Relaxed structures: PdIn3

In PdIn3, a fraction x of the In atoms was replaced by Cd. Every composition used one cell of 8 atoms with 6 of these sites, and the atoms and the lattice relaxed.

PdIn3 (Cmcm), relaxed in PBEsol (GPAW):
{"group": "Cmcm", "cell": {"a": 3.896, "b": 9.939, "c": 8.669}, "sites": [["In", "4c", 0, 0.062, 0.25], ["In", "8f", 0, 0.3599, 0.0449], ["Pd", "4c", 0, 0.2246, 0.75]]}

PdIn3 (Cmcm), relaxed in N12 (VASP) (doubtful: it relaxed to a cell whose proportions differ from the given one's by over 8%):
{"group": "Cmcm", "cell": {"a": 3.811, "b": 10.179, "c": 8.747}, "sites": [["In", "4c", 0, 0.0578, 0.25], ["In", "8f", 0, 0.361, 0.0449], ["Pd", "4c", 0, 0.2303, 0.75]]}

Pd2CdIn5 (Amm2), relaxed in PBEsol (GPAW):
{"group": "Amm2", "cell": {"a": 8.772, "b": 3.765, "c": 9.955}, "sites": [["Cd", "2b", 0.5, 0, 0.9466], ["In", "2a", 0, 0, 0.0564], ["In", "4c", 0.209, 0, 0.3599], ["In", "4c", 0.3006, 0, 0.6372], ["Pd", "2a", 0, 0, 0.7693], ["Pd", "2b", 0.5, 0, 0.2336]]}

Pd2CdIn5 (Amm2), relaxed in N12 (VASP) (doubtful: it relaxed to a cell whose proportions differ from the given one's by over 8%):
{"group": "Amm2", "cell": {"a": 8.856, "b": 3.657, "c": 10.242}, "sites": [["Cd", "2b", 0.5, 0, 0.9501], ["In", "2a", 0, 0, 0.0526], ["In", "4c", 0.21, 0, 0.3614], ["In", "4c", 0.2984, 0, 0.6363], ["Pd", "2a", 0, 0, 0.7649], ["Pd", "2b", 0.5, 0, 0.237]]}

Pd2Cd3In3 (Amm2), relaxed in PBEsol (GPAW) (doubtful: it relaxed to a cell whose proportions differ from the given one's by over 8%):
{"group": "Amm2", "cell": {"a": 8.896, "b": 3.533, "c": 10.071}, "sites": [["Cd", "2b", 0.5, 0, 0.9557], ["Cd", "4c", 0.2099, 0, 0.3655], ["In", "2a", 0, 0, 0.0392], ["In", "4c", 0.2965, 0, 0.6398], ["Pd", "2a", 0, 0, 0.7523], ["Pd", "2b", 0.5, 0, 0.2423]]}

Pd2Cd3In3 (Amm2), relaxed in N12 (VASP) (doubtful: it relaxed to a cell whose proportions differ from the given one's by over 8%):
{"group": "Amm2", "cell": {"a": 8.956, "b": 3.504, "c": 10.258}, "sites": [["Cd", "2b", 0.5, 0, 0.9558], ["Cd", "4c", 0.211, 0, 0.3658], ["In", "2a", 0, 0, 0.0401], ["In", "4c", 0.2953, 0, 0.6391], ["Pd", "2a", 0, 0, 0.7527], ["Pd", "2b", 0.5, 0, 0.2415]]}

Pd2Cd5In (P3m1), relaxed in PBEsol (GPAW):
{"group": "P3m1", "cell": {"a": 4.622, "c": 8.399}, "sites": [["Cd", "1a", 0, 0, 0.2673], ["Cd", "1a", 0, 0, 0.7221], ["Cd", "1b", "1/3", "2/3", 0.0872], ["Cd", "1b", "1/3", "2/3", 0.4283], ["Cd", "1c", "2/3", "1/3", 0.5717], ["In", "1c", "2/3", "1/3", 0.9196], ["Pd", "1b", "1/3", "2/3", 0.7609], ["Pd", "1c", "2/3", "1/3", 0.2429]]}

Pd2Cd5In (P3m1), relaxed in N12 (VASP):
{"group": "P3m1", "cell": {"a": 4.671, "c": 8.444}, "sites": [["Cd", "1a", 0, 0, 0.5709], ["Cd", "1b", "1/3", "2/3", 0.2685], ["Cd", "1b", "1/3", "2/3", 0.7225], ["Cd", "1c", "2/3", "1/3", 0.087], ["Cd", "1c", "2/3", "1/3", 0.4291], ["In", "1a", 0, 0, 0.9194], ["Pd", "1a", 0, 0, 0.2424], ["Pd", "1c", "2/3", "1/3", 0.7602]]}

PdCd3 (P63/mmc), relaxed in r2SCAN (VASP):
{"group": "P6_3/mmc", "cell": {"a": 4.678, "c": 8.475}, "sites": [["Cd", "2b", 0, 0, 0.25], ["Cd", "4f", "1/3", "2/3", 0.0778], ["Pd", "2d", "1/3", "2/3", 0.75]]}

PdCd3 (P63/mmc), relaxed in PBEsol (GPAW):
{"group": "P6_3/mmc", "cell": {"a": 4.618, "c": 8.365}, "sites": [["Cd", "2b", 0, 0, 0.25], ["Cd", "4f", "1/3", "2/3", 0.0783], ["Pd", "2d", "1/3", "2/3", 0.75]]}

PdCd3 (P63/mmc), relaxed in N12 (VASP):
{"group": "P6_3/mmc", "cell": {"a": 4.668, "c": 8.411}, "sites": [["Cd", "2b", 0, 0, 0.25], ["Cd", "4f", "1/3", "2/3", 0.0781], ["Pd", "2d", "1/3", "2/3", 0.75]]}
